Relaxed structures: InAl4As3Sb2

One point defect at a time was put into InAl4As3Sb2: As-on-Al antisite (next to 2 As and 2 Sb); In-on-As antisite (site 2 of 3); Sb vacancy (site 2 of 2). The perfect cell has 30 atoms. Its lattice was held, and the atoms relaxed.

InAl4As3Sb2 (Cm), relaxed in r2SCAN:
{"group": "Cm", "cell": {"a": 13.886, "b": 4.219, "c": 10.31, "beta": 119.28}, "sites": [["Al", "2a", 0.0146, 0, 0.0224], ["Al", "2a", 0.0955, 0.5, 0.384], ["Al", "2a", 0.2008, 0, 0.8182], ["Al", "2a", 0.3015, 0.5, 0.1939], ["As", "2a", 0.2059, 0, 0.0608], ["As", "2a", 0.2838, 0.5, 0.4202], ["As", "2a", 0.4989, 0.5, 0.2524], ["In", "2a", 0.3861, 0, 0.5822], ["Sb", "2a", 0.1068, 0.5, 0.6493], ["Sb", "2a", 0.406, 0, 0.8665]]}

A neutral As-on-Al antisite (next to 2 As and 2 Sb) in InAl4As3Sb2 (Cm), 30-atom cell, relaxed in r2SCAN:
30
Lattice="-6.9431 -6.3282 -0.0026 -6.9431 6.3282 -0.0026 5.0462 0 -8.9909" pbc="T T T"
Al -1.805 -2.125 -8.782
Al -1.805 2.125 -8.782
As -8.743 0 -8.738
As -6.075 0 -8.484
As 0.647 -2.115 -8.431
As 0.647 2.115 -8.431
Al -5.605 -2.105 -7.264
Al -5.605 2.105 -7.264
Al 1.243 0 -7.221
As -3.178 -2.123 -6.718
As -3.178 2.123 -6.718
As 3.599 0 -6.56
Al -2.517 -4.217 -5.525
Al -2.539 0 -5.542
Al -2.517 4.217 -5.525
As -7.019 -2.098 -5.245
As -0.128 0 -5.207
As -7.019 2.098 -5.245
In -6.402 -4.219 -3.798
In -6.401 0 -3.79
In -6.402 4.219 -3.798
Sb -3.695 0 -3.161
Sb -3.685 -4.204 -3.141
Sb -3.685 4.204 -3.141
Al -10.094 0 -1.681
Al -3.279 -2.091 -1.625
Al -3.279 2.091 -1.625
Sb -7.609 -4.199 -1.252
Sb -7.609 4.199 -1.252
Sb -7.509 0 -1.226

A neutral As-on-Al antisite (next to 2 As and 2 Sb) in InAl4As3Sb2 (Cm), 30-atom cell, relaxed in PBEsol:
30
Lattice="-6.9269 -6.3185 0.0003 -6.9269 6.3185 0.0003 5.0382 0 -8.9618" pbc="T T T"
Al -1.8 -2.121 -8.751
Al -1.8 2.121 -8.751
As -8.722 0 -8.707
As 0.648 -2.112 -8.397
As -6.088 0 -8.445
As 0.648 2.112 -8.397
Al -5.59 -2.104 -7.235
Al 1.253 0 -7.206
Al -5.59 2.104 -7.235
As -3.171 -2.118 -6.692
As -3.171 2.118 -6.692
As 3.615 0 -6.552
Al -2.502 -4.206 -5.507
Al -2.529 0 -5.526
Al -2.502 4.206 -5.507
As -6.993 -2.099 -5.213
As -0.115 0 -5.191
As -6.993 2.099 -5.213
In -6.383 -4.217 -3.779
In -6.385 0 -3.77
In -6.383 4.217 -3.779
Sb -3.684 0 -3.15
Sb -3.673 -4.198 -3.132
Sb -3.673 4.198 -3.132
Al -10.08 0 -1.671
Al -3.276 -2.088 -1.619
Al -3.276 2.088 -1.619
Sb -7.592 -4.19 -1.248
Sb -7.498 0 -1.218
Sb -7.592 4.19 -1.248

A neutral In-on-As antisite (site 2 of 3) in InAl4As3Sb2 (Cm), 30-atom cell, spin-polarized, relaxed in r2SCAN:
30
Lattice="-6.9431 -6.3282 -0.0026 -6.9431 6.3282 -0.0026 5.0462 0 -8.9909" pbc="T T T"
Al -1.807 -2.119 -8.795
Al -1.807 2.119 -8.795
Al -8.951 0 -8.691
As 0.643 -2.032 -8.471
As 0.643 2.032 -8.471
In -6.357 0 -8.428
Al -5.594 -2.274 -7.279
Al -5.594 2.274 -7.279
Al 1.255 0 -7.21
As -3.165 -2.127 -6.724
As -3.165 2.127 -6.724
As 3.652 0 -6.612
Al -2.535 0 -5.557
Al -2.474 -4.212 -5.536
Al -2.474 4.212 -5.536
As -6.984 -2.125 -5.225
As -0.123 0 -5.196
As -6.984 2.125 -5.225
In -6.346 0 -3.818
In -6.428 -4.24 -3.732
In -6.428 4.24 -3.732
Sb -3.695 -4.226 -3.17
Sb -3.649 0 -3.162
Sb -3.695 4.226 -3.17
Al -3.252 -2.121 -1.651
Al -10.012 0 -1.7
Al -3.252 2.121 -1.651
Sb -7.606 -4.219 -1.192
Sb -7.455 0 -1.247
Sb -7.606 4.219 -1.192

A neutral In-on-As antisite (site 2 of 3) in InAl4As3Sb2 (Cm), 30-atom cell, spin-polarized, relaxed in PBEsol:
30
Lattice="-6.9269 -6.3185 0.0003 -6.9269 6.3185 0.0003 5.0382 0 -8.9618" pbc="T T T"
Al -1.801 -2.117 -8.761
Al -1.801 2.117 -8.761
Al -8.917 0 -8.687
As 0.645 -2.042 -8.437
In -6.349 0 -8.369
As 0.645 2.042 -8.437
Al -5.555 -2.254 -7.244
Al 1.258 0 -7.193
Al -5.555 2.254 -7.244
As -3.146 -2.128 -6.687
As -3.146 2.128 -6.687
As 3.653 0 -6.603
Al -2.452 -4.217 -5.521
Al -2.537 0 -5.533
Al -2.452 4.217 -5.521
As -6.951 -2.114 -5.2
As -0.125 0 -5.18
As -6.951 2.114 -5.2
In -6.329 0 -3.786
In -6.416 -4.236 -3.724
In -6.416 4.236 -3.724
Sb -3.692 -4.227 -3.171
Sb -3.692 4.227 -3.171
Sb -3.636 0 -3.134
Al -10.033 0 -1.678
Al -3.251 -2.132 -1.647
Al -3.251 2.132 -1.647
Sb -7.59 -4.205 -1.2
Sb -7.463 0 -1.234
Sb -7.59 4.205 -1.2

A neutral Sb vacancy (site 2 of 2) in InAl4As3Sb2 (Cm), 30-atom cell, relaxed in r2SCAN:
29
Lattice="-6.9431 -6.3282 -0.0026 -6.9431 6.3282 -0.0026 5.0462 0 -8.9909" pbc="T T T"
Al -1.884 -2.057 -8.845
Al -8.734 0 -8.76
Al -1.884 2.057 -8.845
As -6.224 0 -8.491
As 0.57 -2.076 -8.432
As 0.57 2.076 -8.432
Al -5.661 -2.137 -7.26
Al -5.661 2.137 -7.26
Al 1.172 0 -7.151
As -3.211 -2.162 -6.742
As 3.701 0 -6.671
As -3.211 2.162 -6.742
Al -2.777 0 -5.574
Al -2.461 -4.251 -5.479
Al -2.461 4.251 -5.479
As -6.934 -2.024 -5.167
As -6.934 2.024 -5.167
As -0.3 0 -5.112
In -5.516 0 -3.862
In -6.444 -4.199 -3.763
In -6.444 4.199 -3.763
Sb -3.709 -4.071 -3.109
Sb -3.709 4.071 -3.109
Al -10.072 0 -1.705
Al -3.326 -1.793 -1.614
Al -3.326 1.793 -1.614
Sb -7.383 0 -1.455
Sb -7.651 -4.265 -1.206
Sb -7.651 4.265 -1.206

A neutral Sb vacancy (site 2 of 2) in InAl4As3Sb2 (Cm), 30-atom cell, relaxed in PBEsol:
29
Lattice="-6.9269 -6.3185 0.0003 -6.9269 6.3185 0.0003 5.0382 0 -8.9618" pbc="T T T"
Al -1.883 -2.049 -8.821
Al -1.883 2.049 -8.821
Al -8.701 0 -8.717
As -6.19 0 -8.462
As 0.571 -2.063 -8.421
As 0.571 2.063 -8.421
Al -5.635 -2.142 -7.251
Al -5.635 2.142 -7.251
Al 1.158 0 -7.118
As -3.195 -2.16 -6.709
As -3.195 2.16 -6.709
As 3.687 0 -6.64
Al -2.767 0 -5.532
Al -2.463 -4.246 -5.44
Al -2.463 4.246 -5.44
As -6.911 -2.034 -5.152
As -6.911 2.034 -5.152
As -0.293 0 -5.066
In -5.534 0 -3.877
In -6.404 -4.191 -3.727
In -6.404 4.191 -3.727
Sb -3.681 -4.005 -3.064
Sb -3.681 4.005 -3.064
Al -10.051 0 -1.714
Al -3.334 -1.63 -1.636
Al -3.334 1.63 -1.636
Sb -7.359 0 -1.478
Sb -7.649 -4.264 -1.195
Sb -7.649 4.264 -1.195
